RuNi5Si6 (Pmm2)

RuNi5Si6 was modelled from CoNi5Si6 (Pmm2; itself made from NiSi by substitution) by replacing Co by Ru.

PBEsol: plane-wave DFT (our DFT code), gave the structure
HSE06: hybrid DFT (our DFT code), relaxed for itself
HSE12s+SOC: hybrid DFT (our DFT code), relaxed for itself
r2SCAN: meta-GGA DFT (our DFT code), relaxed for itself

Computing times, on virtual CPUs of a shared AMD EPYC server
Method | k-points | One run
PBEsol (our DFT code) | 10×9×2 | 71 s on 1 CPU
r2SCAN (our DFT code) | 10×9×2 | 65 s on 1 CPU
mBEEF (VASP) | 10×9×2 | not given
HSE06 (our DFT code) | 10×9×2 | 89 s on 4 CPUs
HSE12s+SOC (our DFT code) | 10×9×2 | 3.5 min on 16 CPUs
One run is the wall time to compute the 12-atom cell from scratch, at fixed geometry with those k-points, plus any analysis of its bands, orbitals and charges, which differs between methods.

The cell's proportions changed by 23% as it relaxed. The properties listed below are for a state with no moment on Ni. HSE06 tends to make a metal's bands too wide and its moments too large, so a GGA is often nearer to measurement. HSE12s+SOC tends to make a metal's bands too wide and its moments too large, so a GGA is often nearer to measurement. HSE12s is a refit of the screened hybrid HSE06, with more exact exchange of half the range. The density of states is a broadened average over interpolated bands, and can be 20% or more from the value at the Fermi level itself.

The crystal is orthorhombic (Pmm2). Its primitive cell in POSCAR format:
RuNi5Si6
1.0
3.294 0 0
0 2.9573 0
0 0 14.2969
Si Ru Ni
6 1 5
Direct
0 0 0.0508
0.5 0.5 0.2746
0 0 0.3788
0.5 0.5 0.6189
0 0 0.7241
0.5 0.5 0.9472
0.5 0.5 0.4453
0 0 0.2122
0.5 0.5 0.1102
0 0 0.5653
0 0 0.8872
0.5 0.5 0.7854

Property | PBEsol | HSE06 | HSE12s+SOC | r2SCAN
Formation energy (eV/atom) | −0.560 | −0.529 | n/a | −0.441
Volume per atom (Å³) | 11.61 | 11.59 | 11.47 | 11.64
Bulk modulus (GPa) | 201 | n/a | n/a | 198
Density of states within 0.4 eV of E_F (states/eV per atom) | 0.27 | 0.18 | 0.19 | 0.26
Shear modulus (GPa) | 93 | n/a | n/a | 94
Debye temperature from elasticity (K) | 546 | n/a | n/a | 550
Highest phonon at Γ (cm⁻¹) | 428 | n/a | n/a | 433

It has no band gap in PBEsol, and the states at the Fermi level are mainly Ni d, Si p and Ru d. It has none in HSE06 or HSE12s+SOC either. The tight-binding model GFN1-xTB has no result, as it relaxes the crystal to another structure.

At 0 K, PBEsol finds no imaginary vibration at the zone centre. The machine-learned potential PET-OMat-S relaxes the crystal into a higher symmetry, or very nearly so.